Computed properties of TaMoSe4 (P2/m)

This crystal was modelled from TaPtS4 (P2/m; itself made from PtSe2 by substitution) by replacing S by Se, then replacing Pt by Mo.

Method
VASP relaxed the cell in rev-vdW-DF2, with PBE PAW potentials (Se, Mo_sv, Ta_pv), a 450 eV cutoff, Gaussian smearing of 0.1 eV.

Computing times, on virtual CPUs of a shared server
Method | k-points | One run
rev-vdW-DF2 (VASP) | 6×10×6 | 2.2 min on 2 CPUs
rSCAN (VASP) | 6×10×6 | 3.1 min on 6 CPUs
One run is the wall time to compute the 6-atom cell from scratch, at fixed geometry with those k-points, plus any analysis of its bands, orbitals and charges, which differs between methods.

A machine-learned potential finds that this structure, once disturbed, distorts and gains at least 50 meV per atom. The density of states is a broadened average over interpolated bands, and can be 20% or more from the value at the Fermi level itself.

Properties
Formation energy (eV/atom): rev-vdW-DF2 gives −0.624
Volume per atom (Å³): rev-vdW-DF2 gives 21.05
Density of states at E_F (states/eV per atom): rev-vdW-DF2 gives 0.54

It has no band gap in rev-vdW-DF2, and the states at the Fermi level are mainly Mo d, Se p and Ta d.

Experiment
A sample of this composition has been made, with a cell that fits R3m (Hotje et al., 2005).

Structure
The crystal is monoclinic (P2/m). Its primitive cell in JSON:
{"lattice_angstrom": [[6.3415, 0.0, 0.009], [0.0, 3.3956, 0.0], [0.0177, 0.0, 5.8646]], "species": ["Se", "Se", "Se", "Se", "Ta", "Mo"], "fractional": [[0.263, 0.5, 0.8361], [0.7329, 0.0, 0.6693], [0.2671, 0.0, 0.3307], [0.737, 0.5, 0.1639], [0.0, 0.5, 0.5], [0.0, 0.0, 0.0]]}